Relaxed structures: Sr3ScTi2O9

One point defect at a time was put into Sr3ScTi2O9: Ti vacancy; Sr vacancy (site 1 of 2); Sr vacancy (site 2 of 2). The perfect cell has 30 atoms. Its lattice was held, and the atoms relaxed.

A neutral Ti vacancy in Sr3ScTi2O9 (P-3m1), 30-atom cell, relaxed in r2SCAN:
29
Lattice="5.6129 0 0 -2.8065 4.8609 0 0 0 13.7692" pbc="T T T"
Ti 2.806 1.62 1.119
O 1.442 0.833 2.176
O 4.171 0.833 2.176
O 2.806 3.195 2.176
Sr 0 3.241 2.483
Sc 0 0 3.328
O 0 1.595 4.611
O -1.425 4.064 4.611
O 1.425 4.064 4.611
Sr 2.806 1.62 4.794
Sr 0 0 6.715
O 2.806 0.079 6.959
O 1.472 2.391 6.959
O 4.141 2.391 6.959
Ti 2.806 1.62 8.053
Sr 0 3.241 8.911
O 1.444 0.834 9.197
O 4.169 0.834 9.197
O 2.806 3.193 9.197
Sc 0 0 10.342
Sr 2.806 1.62 11.463
O 0 1.659 11.566
O -1.37 4.031 11.566
O 1.37 4.031 11.566
Ti 0 3.241 12.614
O 2.806 0.007 13.748
O 1.41 2.427 13.748
O 4.203 2.427 13.748
Sr 0 0 13.751

A neutral Ti vacancy in Sr3ScTi2O9 (P-3m1), 30-atom cell, relaxed in PBEsol:
29
Lattice="5.5889 0 0 -2.7945 4.8402 0 0 0 13.7127" pbc="T T T"
Ti 2.794 1.613 1.116
O 1.434 0.828 2.185
O 4.155 0.828 2.185
O 2.794 3.184 2.185
Sr 0 3.227 2.505
Sc 0 0 3.345
O 0 1.603 4.601
O -1.407 4.039 4.601
O 1.407 4.039 4.601
Sr 2.794 1.613 4.774
Sr 0 0 6.68
O 2.794 0.069 6.91
O 1.457 2.386 6.91
O 4.132 2.386 6.91
Ti 2.794 1.613 7.996
Sr 0 3.227 8.832
O 1.438 0.83 9.146
O 4.151 0.83 9.146
O 2.794 3.18 9.146
Sc 0 0 10.295
Sr 2.794 1.613 11.405
O 0 1.646 11.522
O -1.369 4.017 11.522
O 1.369 4.017 11.522
Ti 0 3.227 12.564
Sr 0 0 13.704
O 2.794 0.008 13.7
O 1.404 2.416 13.7
O 4.185 2.416 13.7

A neutral Sr vacancy (site 1 of 2) in Sr3ScTi2O9 (P-3m1), 30-atom cell, relaxed in r2SCAN:
{"group": "P-3m1", "cell": {"a": 5.613, "c": 13.769}, "sites": [["O", "3e", 0, 0.5, 0], ["O", "3f", 0, 0.5, 0.5], ["O", "6i", 0.1706, 0.3411, 0.338], ["O", "6i", 0.1777, 0.3553, 0.8328], ["Sc", "2c", 0, 0, 0.2448], ["Sr", "1b", 0, 0, 0.5], ["Sr", "2d", "1/3", "2/3", 0.1567], ["Sr", "2d", "1/3", "2/3", 0.6659], ["Ti", "2d", "1/3", "2/3", 0.4142], ["Ti", "2d", "1/3", "2/3", 0.9192]]}

A neutral Sr vacancy (site 1 of 2) in Sr3ScTi2O9 (P-3m1), 30-atom cell, relaxed in PBEsol:
{"group": "P-3m1", "cell": {"a": 5.589, "c": 13.713}, "sites": [["O", "3e", 0, 0.5, 0], ["O", "3f", 0, 0.5, 0.5], ["O", "6i", 0.1701, 0.3403, 0.3382], ["O", "6i", 0.1777, 0.3554, 0.8324], ["Sc", "2c", 0, 0, 0.2449], ["Sr", "1b", 0, 0, 0.5], ["Sr", "2d", "1/3", "2/3", 0.1564], ["Sr", "2d", "1/3", "2/3", 0.6664], ["Ti", "2d", "1/3", "2/3", 0.4145], ["Ti", "2d", "1/3", "2/3", 0.9195]]}

A neutral Sr vacancy (site 2 of 2) in Sr3ScTi2O9 (P-3m1), 30-atom cell, relaxed in r2SCAN:
29
Lattice="5.6129 0 0 -2.8065 4.8609 0 0 0 13.7692" pbc="T T T"
Sr 0 0 0.102
Ti 2.806 1.62 1.187
O 1.45 0.837 2.215
O 4.163 0.837 2.215
O 2.806 3.187 2.215
Sc 0 0 3.407
Sr 2.806 1.62 4.487
O 0 1.617 4.731
O -1.406 4.052 4.731
O 1.406 4.052 4.731
Ti 0 3.241 5.641
Sr 0 0 6.881
O -1.4 2.432 6.916
O 1.4 2.432 6.916
O 0 4.857 6.916
Ti 2.806 1.62 8.001
O 1.447 0.836 9.133
O 4.165 0.836 9.133
O 2.806 3.19 9.133
Sr 0 3.241 9.167
Sc 0 0 10.348
Sr 2.806 1.62 11.487
O 0 1.683 11.518
O -1.349 4.019 11.518
O 1.349 4.019 11.518
Ti 0 3.241 12.729
O 2.806 0.041 13.689
O 1.439 2.41 13.689
O 4.174 2.41 13.689

A neutral Sr vacancy (site 2 of 2) in Sr3ScTi2O9 (P-3m1), 30-atom cell, relaxed in PBEsol:
29
Lattice="5.5889 0 0 -2.7945 4.8402 0 0 0 13.7127" pbc="T T T"
Sr 0 0 0.106
Ti 2.794 1.613 1.18
O 1.441 0.832 2.206
O 4.148 0.832 2.206
O 2.794 3.177 2.206
Sc 0 0 3.394
Sr 2.794 1.613 4.463
O 0 1.606 4.715
O -1.404 4.037 4.715
O 1.404 4.037 4.715
Ti 0 3.227 5.625
Sr 0 0 6.85
O -1.391 2.424 6.889
O 1.391 2.424 6.889
O 0 4.833 6.889
Ti 2.794 1.613 7.964
O 1.44 0.831 9.097
O 4.149 0.831 9.097
Sr 0 3.227 9.132
O 2.794 3.177 9.097
Sc 0 0 10.306
Sr 2.794 1.613 11.442
O 0 1.677 11.467
O -1.342 4.002 11.467
O 1.342 4.002 11.467
Ti 0 3.227 12.677
O 2.794 0.044 13.629
O 1.435 2.398 13.629
O 4.154 2.398 13.629
